Trigonal CsLuS2O8 from first principles

CsLuS2O8 was built from RbScS2O8 (P-3m1) by replacing Rb by Cs, then replacing Sc by Lu.

Method
The geometry is from r2SCAN (our DFT code, 500 eV cutoff) under symmetry constraints. Values from the hybrid HSE06 (VASP) and PBEsol (our DFT code) follow a separate relaxation.

Computing times, on virtual CPUs of a shared AMD EPYC server
Method | k-points | One run
r2SCAN (our DFT code) | 6×6×3 | 30 s on 1 CPU
PBEsol (our DFT code) | 6×6×3 | 24 s on 1 CPU
r2SCAN+D3(BJ)-ATM (our DFT code) | 6×6×3 | 17 s on 1 CPU
RS-DDH (our DFT code) | 3×3×2 | 46 s on 1 CPU
HSE06 (VASP) | 3×3×2 | not given
One run is the wall time to compute the 12-atom cell from scratch, at fixed geometry with those k-points, plus any analysis of its bands, orbitals and charges, which differs between methods. One run of RS-DDH (our DFT code) leaves out the run for its permittivity. Semilocal runs correct the energies, forces and stresses of HSE06 (VASP) for a coarse k-mesh, and a single run's time leaves them out.

The formation energy's elemental references include the S8 molecule. The HSE06 k-mesh is coarse, which can put its gap about 0.05 eV off.

Structure
{"space_group": "P-3m1 (No. 164)", "abc_angstrom": [5.408, 5.408, 8.555], "angles": [90, 90, 120], "sites": [["O", "2d", 0.3333, 0.6667, 0.1155], ["O", "6i", 0.1851, 0.3702, 0.346], ["S", "2d", 0.3333, 0.6667, 0.2847], ["Lu", "1b", 0, 0, 0.5], ["Cs", "1a", 0, 0, 0]]}

Properties
Property | Method and value
Band gap (eV) | r2SCAN gives 6.27, HSE06 gives 7.36, PBEsol gives 5.64
Formation energy (eV/atom) | r2SCAN gives −2.258, HSE06 gives −2.267, PBEsol gives −2.176
Volume per atom (Å³) | r2SCAN gives 18.06, HSE06 gives 18.41, PBEsol gives 17.97
Mean static permittivity | r2SCAN gives 6.1, PBEsol gives 7.0
Harmonic-mean electron mass (m_e) | r2SCAN gives 0.673, PBEsol gives 0.741
Mean electronic permittivity | r2SCAN gives 2.34, PBEsol gives 2.47

In r2SCAN the valence edge is mainly O p. The hybrid RS-DDH in our DFT code disagrees on the band gap, giving 9.70 eV.

Stability
At 0 K, r2SCAN finds it unstable, with imaginary vibration at the zone centre (down to 65i cm⁻¹).